Relaxed structures: Ga4AsPSb2

One point defect at a time was put into Ga4AsPSb2: P-on-Ga antisite (site 1 of 4); P interstitial. The perfect cell has 32 atoms. Its lattice was held, and the atoms relaxed.

A neutral P-on-Ga antisite (site 1 of 4) in Ga4AsPSb2 (Pm), 32-atom cell, relaxed in r2SCAN:
32
Lattice="0 7.1264 6.7845 0 7.1374 -6.796 -8.2402 0.0055 -6.7902" pbc="T T T"
Ga -6.18 5.858 -10.114
As -8.154 4.688 -9.279
Sb -6.18 8.391 -9.346
Ga -8.235 4.623 -6.791
Ga -4.125 4.623 -6.791
Ga -6.18 8.531 -6.69
Ga -2.062 8.488 -6.705
P -8.23 2.404 -5.956
P -4.109 9.572 -5.961
Sb -6.18 13.026 -5.989
Sb -2.046 5.948 -5.919
Sb -6.18 5.991 -5.857
Ga -4.106 2.489 -3.564
Ga -4.101 9.598 -3.574
Ga -0.014 9.621 -3.57
Ga -1.919 5.827 -3.287
P -6.18 5.775 -3.228
Sb -2.075 1.218 -2.55
As -3.934 4.71 -2.572
Sb -6.18 8.327 -2.606
Sb -2.045 8.349 -2.556
As -4.206 11.815 -2.495
Ga -4.078 4.612 -0.122
Ga -0.043 11.743 -0.128
Ga -6.18 8.435 0.071
Ga -2.058 8.483 0.085
P -4.131 9.53 0.828
P -0.011 9.567 0.83
Sb -2.075 5.943 0.871
Ga -0.019 9.592 3.217
Ga -2.201 5.822 3.504
As -0.186 4.704 4.219

A neutral P-on-Ga antisite (site 1 of 4) in Ga4AsPSb2 (Pm), 32-atom cell, relaxed in PBE:
32
Lattice="0 7.2275 6.869 0 7.2289 -6.8705 -8.3465 0.0007 -6.8698" pbc="T T T"
Ga -6.26 5.925 -10.218
As -8.277 4.746 -9.386
Sb -6.26 8.486 -9.447
Ga -8.345 4.672 -6.865
Ga -4.175 4.672 -6.865
Ga -6.26 8.645 -6.756
Ga -2.088 8.601 -6.774
P -8.335 2.428 -6.025
Sb -2.073 6.023 -5.99
P -4.162 9.695 -6.025
Sb -6.26 13.202 -6.039
Sb -6.26 6.064 -5.936
Ga -4.166 2.508 -3.608
Ga -4.151 9.731 -3.613
Ga -0.007 9.736 -3.609
P -6.26 5.874 -3.276
Ga -1.971 5.907 -3.32
Sb -2.099 1.238 -2.582
As -4.031 4.767 -2.6
Sb -6.26 8.454 -2.632
Sb -2.074 8.467 -2.583
As -4.243 11.974 -2.517
Ga -4.139 4.671 -0.107
Ga -0.034 11.899 -0.107
Ga -6.26 8.552 0.081
Ga -2.086 8.6 0.096
P -4.184 9.656 0.844
P -0.011 9.694 0.845
Sb -2.1 6.022 0.88
Ga -0.022 9.73 3.257
Ga -2.202 5.907 3.55
As -0.142 4.766 4.27

A neutral P interstitial in Ga4AsPSb2 (Pm), 32-atom cell, spin-polarized, relaxed in r2SCAN:
33
Lattice="0 7.1264 6.7845 0 7.1374 -6.796 -8.2402 0.0055 -6.7902" pbc="T T T"
Ga -6.143 5.947 -10.16
As -8.224 4.821 -9.407
Sb -6.231 8.474 -9.382
Ga -4.068 4.706 -6.894
Ga -8.192 11.824 -6.846
Ga -6.295 8.501 -6.712
Ga -2.372 8.532 -6.733
Sb -6.169 5.95 -5.95
Sb -2.021 6.033 -5.963
P -4.313 9.545 -5.952
Sb -6.004 12.966 -6.003
P -7.688 1.184 -5.516
Ga -4.139 2.552 -3.584
Ga -4.165 9.672 -3.581
Ga -0.157 9.737 -3.468
Ga -6.165 5.913 -3.309
Ga -2.056 5.927 -3.345
Sb -2.106 1.301 -2.557
As -4.094 4.766 -2.573
As -4.114 11.907 -2.572
As -8.239 4.834 -2.513
Sb -6.195 8.426 -2.549
Sb -2.142 8.41 -2.512
Ga -0.029 4.795 -0.167
Ga -4.015 4.528 -0.122
Ga -5.764 8.377 0.041
Ga -2.032 8.576 0.116
Sb -2.086 6.046 0.832
P -3.986 9.667 0.835
P -0.02 9.61 0.852
P -0.74 2.863 0.962
Ga -0.028 9.677 3.253
Ga -2.063 5.914 3.463

A neutral P interstitial in Ga4AsPSb2 (Pm), 32-atom cell, spin-polarized, relaxed in PBE:
33
Lattice="0 7.2275 6.869 0 7.2289 -6.8705 -8.3465 0.0007 -6.8698" pbc="T T T"
Ga -6.23 6.021 -10.282
As -8.33 4.871 -9.505
Sb -6.348 8.598 -9.54
Ga -4.101 4.765 -6.966
Ga -8.291 11.967 -6.907
Ga -6.377 8.612 -6.815
Ga -2.397 8.646 -6.8
Sb -6.079 13.137 -6.074
Sb -6.233 6.031 -6.022
Sb -2.027 6.115 -6.024
P -4.369 9.666 -6.02
P -7.756 1.162 -5.531
Ga -4.204 2.59 -3.636
Ga -4.233 9.807 -3.62
Ga -0.215 9.917 -3.49
Ga -2.077 6.004 -3.374
Ga -6.238 6.002 -3.347
Sb -2.149 1.324 -2.588
As -4.147 4.83 -2.603
Sb -6.283 8.544 -2.572
As -4.173 12.071 -2.593
Sb -2.19 8.519 -2.532
Ga -4.062 4.581 -0.121
Ga -0.01 4.839 -0.148
Ga -5.837 8.499 0.052
Ga -2.051 8.678 0.128
Sb -2.103 6.107 0.846
P -4.025 9.796 0.846
P -0.016 9.73 0.866
P -0.716 2.863 0.986
Ga -0.039 9.807 3.293
Ga -2.103 6.008 3.511
As -0.003 4.93 4.34
